Monoclinic In4GaP4As from first principles

The starting structure is that of InP (F-43m), with 1/5 of the P replaced by As and 1/5 of the In replaced by Ga in one ordered arrangement.

PBEsol: plane-wave DFT (Quantum ESPRESSO), gave the structure
HSE06@PBE: hybrid DFT (GPAW), at the PBEsol geometry
PET-OMat-S+D3(BJ): machine-learned potential, relaxed for itself
SCAN: meta-GGA DFT (VASP), at the PBEsol geometry

Computing times, on virtual CPUs of a shared server
Method | k-points | One run
PBEsol (Quantum ESPRESSO) | 6×5×6 | 6.3 min on 8 CPUs
SCAN (VASP) | 6×5×6 | not given
HSE06@PBE (GPAW) | 3×3×3 | not given
PET-OMat-S+D3(BJ) | n/a | under 1 s on 1 CPU
One run is the wall time to compute the 10-atom cell from scratch, at fixed geometry with those k-points, plus any analysis of its bands, orbitals and charges, which differs between methods.

The formation energy's elemental references include orthorhombic P.

Monoclinic, Cm (No. 8), with a = 21.434 Å, b = 4.116 Å, c = 5.821 Å, β = 105.7°
P 2a (0.5014, 0, 0.781), 2a (0.9076, 0, 0.150), 2a (0.6984, 0, 0.941), 2a (0.0923, 0, 0.334)
Ga 2a (0.9999, 0, 0.001)
As 2a (0.3001, 0, 0.540)
In 2a (0.4070, 0, 0.405), 2a (0.8029, 0, 0.814), 2a (0.1940, 0, 0.189), 2a (0.5964, 0, 0.595)

Ga has 4 P at 2.36 to 2.43 Å.

At 0 K, PET-OMat-S+D3(BJ) finds no imaginary vibration in a supercell of 80 atoms.

Property | Method and value
Band gap (eV) | PBEsol gives 0.39, HSE06@PBE gives 1.20, SCAN gives 0.80
Formation energy (eV/atom) | PBEsol gives −0.229, PET-OMat-S+D3(BJ) gives −0.210
Volume per atom (Å³) | PBEsol gives 24.71, PET-OMat-S+D3(BJ) gives 24.93
Bulk modulus (GPa) | PET-OMat-S+D3(BJ) gives 64
Harmonic-mean electron mass (m_e) | PBEsol gives 0.040
Harmonic-mean hole mass (m_e) | PBEsol gives 0.09

In PBEsol the gap is direct; the valence edge is mainly P p and As p; the conduction edge is mainly In s and P s.